ZrPdAg (I4mm)

The starting structure is a calculated one from the Open Quantum Materials Database.

Method
r2SCAN: meta-GGA DFT (our DFT code), gave the structure
HSE06: hybrid DFT (our DFT code), at the r2SCAN geometry
PBEsol: plane-wave DFT (our DFT code), relaxed for itself
MACE-MPA-0: machine-learned potential, relaxed for itself

Computing times, on virtual CPUs of a shared AMD EPYC server
Method | k-points | One run
r2SCAN (our DFT code) | 11×11×11 | 45 s on 1 CPU
r2SCAN (GPAW) | 11×11×11 | not given
PBEsol (our DFT code) | 11×11×11 | 28 s on 1 CPU
TASK (VASP) | 11×11×11 | not given
r2SCAN+SOC (our DFT code) | 11×11×11 | 1.8 min on 1 CPU
HSE06 (our DFT code) | 10×10×10 | 42 s on 6 CPUs
MACE-MPA-0 | n/a | under 1 s on 1 CPU
One run is the wall time to compute the 3-atom cell from scratch, at fixed geometry with those k-points, plus any analysis of its bands, orbitals and charges, which differs between methods.

The Fermi velocity is from interpolated bands, which at times puts it 10 to 20% too low. HSE06 tends to make a metal's bands too wide and its moments too large, so a GGA is often nearer to measurement. The density of states is a broadened average over interpolated bands, and can be 20% or more from the value at the Fermi level itself.

Properties
Property | r2SCAN | HSE06 | PBEsol | MACE-MPA-0
Formation energy (eV/atom) | −0.477 | n/a | −0.490 | −0.470
Volume per atom (Å³) | 17.97 | n/a | 17.50 | 18.54
Bulk modulus (GPa) | n/a | n/a | 150 | 135
Density of states at E_F (states/eV per atom) | 0.43 | 0.33 | 0.47 | n/a
Shear modulus (GPa) | n/a | n/a | 50 | 48
Highest phonon at Γ (cm⁻¹) | n/a | n/a | 201 | 178
Mean Fermi velocity (10⁵ m/s) | 4.9 | 6.0 | 4.5 | n/a

It has no band gap in r2SCAN. It has none in HSE06 either. The force field EAM has no result, as it relaxes the parent to another structure.

Stability
At 0 K, PBEsol finds no imaginary vibration at the zone centre.

Structure
The crystal is tetragonal (I4mm). Its primitive cell in POSCAR format:
ZrPdAg
1.0
0 -3.5085 0
-3.5085 0 0
1.7542 -1.7542 -4.3788
Zr Pd Ag
1 1 1
Direct
0.0002 0.9998 0.9997
0.346 0.654 0.308
0.6756 0.3244 0.6487